Relaxed structures: AlAs

One point defect at a time was put into strained AlAs: Al vacancy; As vacancy. The perfect cell has 32 atoms. Its lattice was held, and the atoms relaxed.

A neutral Al vacancy in AlAs (Cmc21), under -1% of biaxial strain in the (10-10) plane, 32-atom cell, spin-polarized, relaxed in PBEsol (GPAW):
31
Lattice="0 -6.5267 -6.9952 0 6.5267 -6.9952 7.9411 -6.5267 0" pbc="T T T"
As 1.985 -2.451 -12.853
Al 3.944 -3.357 -11.668
As 7.935 -5.678 -11.628
Al 3.94 -6.516 -9.385
As 0.014 -2.455 -9.362
As 3.957 -2.455 -9.362
Al 0.072 0.023 -9.283
Al 3.899 0.023 -9.283
As 0.02 4.066 -9.333
Al 5.965 -9.787 -8.174
As 5.951 -5.727 -8.169
Al 5.947 -3.26 -8.174
Al 1.985 3.155 -8.153
As 1.985 -5.679 -8.135
Al 1.985 -3.2 -8.085
As 1.985 0.696 -7.879
As 5.942 -8.997 -5.833
Al 1.985 -6.525 -5.827
Al 6.016 -6.523 -5.815
As 5.97 -2.47 -5.833
As 1.985 -2.155 -5.842
Al 5.896 0.004 -5.815
As 0.22 0.703 -4.768
As 3.75 0.703 -4.768
Al 0.066 -3.202 -4.694
Al 3.905 -3.202 -4.694
Al 0.027 3.169 -4.673
As 3.977 -5.678 -4.633
Al 0.031 0.011 -2.39
As 3.95 -2.461 -2.337
As 5.961 -5.727 -1.174

A neutral As vacancy in AlAs (Cmc21), under -1% of biaxial strain in the (10-10) plane, 32-atom cell, spin-polarized, relaxed in PBEsol (GPAW):
31
Lattice="0 -6.5267 -6.9952 0 6.5267 -6.9952 7.9411 -6.5267 0" pbc="T T T"
As 1.985 -2.467 -12.805
Al 3.989 -3.371 -11.683
As 0.024 0.891 -11.686
As 7.93 -8.978 -9.372
Al 7.937 -6.512 -9.388
As 3.981 -2.452 -9.372
Al 3.975 0.014 -9.388
Al 3.925 -6.463 -9.301
As 0.036 4.116 -9.283
As 5.967 -5.706 -8.167
As 1.985 0.747 -8.154
Al 5.964 -9.77 -8.14
As 1.985 -5.513 -8.085
Al 5.947 -3.244 -8.14
Al 1.985 3.225 -8.103
Al 1.985 -2.97 -8.009
Al 1.985 -0.481 -5.981
As 6.082 -9.008 -5.787
Al 1.985 -6.535 -5.845
Al 5.948 -6.532 -5.836
As 5.829 -2.481 -5.787
Al 5.964 -0.005 -5.836
As 3.947 -5.636 -4.691
Al 7.922 -3.371 -4.688
As 0.092 0.658 -4.713
As 3.878 0.658 -4.713
Al 0.322 -3.157 -4.639
Al 3.649 -3.157 -4.639
As 3.934 -2.411 -2.288
Al 0.046 0.064 -2.306
As 5.945 -5.706 -1.172
